Relaxed structures: La2Zn3AlGe4

In La2Zn3AlGe4, one Ge atom in 12 (site 1 of 3) was replaced by Si or Ni. All runs used one cell of 30 atoms, in which the atoms and the lattice relaxed.

La2Zn3AlGe4 (C222), relaxed in r2SCAN:
{"group": "C222", "cell": {"a": 6.403, "b": 6.45, "c": 9.8}, "sites": [["Al", "2b", 0, 0.5, 0], ["Ge", "2c", 0, 0.5, 0.5], ["Ge", "2d", 0, 0, 0.5], ["Ge", "4k", 0.25, 0.25, 0.1277], ["La", "4k", 0.25, 0.25, 0.7398], ["Zn", "2a", 0, 0, 0], ["Zn", "4k", 0.25, 0.25, 0.3788]]}

La2Zn3AlGe4 (C222), relaxed in PBEsol:
{"group": "C222", "cell": {"a": 6.338, "b": 6.364, "c": 9.75}, "sites": [["Al", "2b", 0, 0.5, 0], ["Ge", "2c", 0, 0.5, 0.5], ["Ge", "2d", 0, 0, 0.5], ["Ge", "4k", 0.25, 0.25, 0.1288], ["La", "4k", 0.25, 0.25, 0.7415], ["Zn", "2a", 0, 0, 0], ["Zn", "4k", 0.25, 0.25, 0.3783]]}

La2Zn3AlGe4 (C222), relaxed in r2SCAN+rVV10:
{"group": "C222", "cell": {"a": 6.373, "b": 6.415, "c": 9.773}, "sites": [["Al", "2b", 0, 0.5, 0], ["Ge", "2c", 0, 0.5, 0.5], ["Ge", "2d", 0, 0, 0.5], ["Ge", "4k", 0.25, 0.25, 0.1281], ["La", "4k", 0.25, 0.25, 0.7402], ["Zn", "2a", 0, 0, 0], ["Zn", "4k", 0.25, 0.25, 0.3787]]}

Si substituting for Ge (site 1 of 3) in La2Zn3AlGe4 (C222), 1 in 12, relaxed in r2SCAN:
{"group": "C222", "cell": {"a": 6.429, "b": 19.155, "c": 9.815}, "sites": [["Al", "2b", 0, 0.5, 0], ["Al", "4g", 0, 0.1661, 0], ["Ge", "2d", 0, 0, 0.5], ["Ge", "4h", 0, 0.166, 0.5], ["Ge", "4h", 0, 0.3328, 0.5], ["Ge", "4k", 0.25, 0.25, 0.1275], ["Ge", "8l", 0.25, 0.4169, 0.8709], ["La", "4k", 0.25, 0.25, 0.74], ["La", "8l", 0.2498, 0.4172, 0.2613], ["Si", "2c", 0, 0.5, 0.5], ["Zn", "2a", 0, 0, 0], ["Zn", "4g", 0, 0.3338, 0], ["Zn", "4k", 0.25, 0.25, 0.3783], ["Zn", "8l", 0.2443, 0.4181, 0.6197]]}

Si substituting for Ge (site 1 of 3) in La2Zn3AlGe4 (C222), 1 in 12, relaxed in PBEsol:
{"group": "C222", "cell": {"a": 6.333, "b": 18.939, "c": 9.786}, "sites": [["Al", "2b", 0, 0.5, 0], ["Al", "4g", 0, 0.166, 0], ["Ge", "2d", 0, 0, 0.5], ["Ge", "4h", 0, 0.166, 0.5], ["Ge", "4h", 0, 0.3327, 0.5], ["Ge", "4k", 0.25, 0.25, 0.1287], ["Ge", "8l", 0.2499, 0.0831, 0.8692], ["La", "4k", 0.25, 0.25, 0.7419], ["La", "8l", 0.2495, 0.4173, 0.2599], ["Si", "2c", 0, 0.5, 0.5], ["Zn", "2a", 0, 0, 0], ["Zn", "4g", 0, 0.3341, 0], ["Zn", "4k", 0.25, 0.25, 0.3774], ["Zn", "8l", 0.2443, 0.4181, 0.6201]]}

Ni substituting for Ge (site 1 of 3) in La2Zn3AlGe4 (C222), 1 in 12, relaxed in r2SCAN:
30
Lattice="-4.3936 -4.4344 -0.0254 0.0098 -0.0712 -10.1428 8.796 -4.4431 -0.0376" pbc="T T T"
Al 6.579 -6.602 -10.176
Zn 8.687 -4.485 -10.174
Al 2.175 -6.733 -10.149
Zn 4.414 -4.469 -10.145
Ge -2.191 -4.523 -8.996
Ge 2.211 -4.528 -8.747
Ge 6.586 -4.477 -8.683
La -0.031 -2.312 -7.573
La 4.413 -6.705 -7.512
La 4.41 -2.323 -7.446
Zn -2.21 -4.529 -6.592
Zn 2.077 -4.498 -6.235
Zn 6.73 -4.899 -6.106
Ge 2.267 -6.795 -5.107
Ge 4.43 -4.432 -5.114
Ge -4.171 -4.295 -5.07
Ge -0.251 -4.243 -5.071
Ge 2.089 -2.194 -5.093
Ni -2.214 -2.706 -5.041
Zn -0.03 -6.548 -3.95
Zn -0.208 -2.023 -3.852
Zn 4.566 -6.564 -3.85
La 2.193 -4.43 -2.765
La 6.574 -4.385 -2.687
La -2.211 -4.387 -2.525
Ge 0.009 -6.661 -1.44
Ge 4.352 -6.6 -1.369
Ge -0.012 -2.198 -1.355
Zn 0.089 -4.463 -0.055
Al 2.211 -2.308 -0.033

Ni substituting for Ge (site 1 of 3) in La2Zn3AlGe4 (C222), 1 in 12, relaxed in PBEsol:
30
Lattice="-4.3217 -4.3705 -0.0266 0.0042 -0.0676 -10.1482 8.6596 -4.3864 -0.0318" pbc="T T T"
Al 6.469 -6.495 -10.171
Zn 8.532 -4.423 -10.176
Al 2.129 -6.649 -10.142
Zn 4.351 -4.403 -10.143
Ge -2.162 -4.452 -9.004
Ge 2.181 -4.472 -8.721
Ge 6.481 -4.415 -8.627
La -0.02 -2.284 -7.599
La 4.334 -6.617 -7.533
La 4.333 -2.291 -7.473
Zn -2.175 -4.47 -6.619
Zn 2.042 -4.443 -6.24
Zn 6.632 -4.836 -6.102
Ge 2.242 -6.713 -5.114
Ge 4.354 -4.365 -5.117
Ge -4.103 -4.223 -5.069
Ge -0.244 -4.184 -5.074
Ni -2.184 -2.668 -5.053
Ge 2.049 -2.163 -5.096
Zn -0.024 -6.45 -3.952
Zn 4.496 -6.463 -3.827
Zn -0.209 -1.987 -3.841
La 2.16 -4.366 -2.735
La 6.471 -4.312 -2.671
La -2.179 -4.332 -2.513
Ge 0.012 -6.57 -1.473
Ge 4.28 -6.509 -1.382
Ge -0.012 -2.169 -1.375
Zn 0.1 -4.409 -0.058
Al 2.185 -2.289 -0.029

Ni substituting for Ge (site 1 of 3) in La2Zn3AlGe4 (C222), 1 in 12, relaxed in r2SCAN+rVV10:
30
Lattice="-4.3713 -4.4117 -0.0246 0.0089 -0.0685 -10.117 8.7494 -4.4183 -0.0358" pbc="T T T"
Al 2.157 -6.694 -10.12
Al 6.544 -6.562 -10.147
Zn 8.639 -4.461 -10.148
Zn 4.39 -4.439 -10.118
Ge -2.181 -4.497 -8.971
Ge 2.199 -4.502 -8.716
Ge 6.55 -4.449 -8.654
La -0.029 -2.296 -7.555
La 4.389 -6.667 -7.499
La 4.385 -2.305 -7.428
Zn -2.199 -4.502 -6.576
Zn 2.068 -4.472 -6.217
Zn 6.697 -4.859 -6.097
Ge 2.257 -6.759 -5.093
Ge 4.409 -4.414 -5.1
Ge -4.152 -4.272 -5.055
Ge -0.25 -4.221 -5.057
Ge 2.076 -2.179 -5.079
Ni -2.208 -2.681 -5.033
Zn -0.03 -6.517 -3.94
Zn 4.538 -6.531 -3.828
Zn -0.207 -2.014 -3.84
La 2.179 -4.407 -2.752
La 6.54 -4.363 -2.677
La -2.202 -4.369 -2.515
Ge 0.007 -6.627 -1.443
Ge 4.326 -6.566 -1.362
Ge -0.013 -2.189 -1.356
Zn 0.09 -4.441 -0.053
Al 2.2 -2.299 -0.032
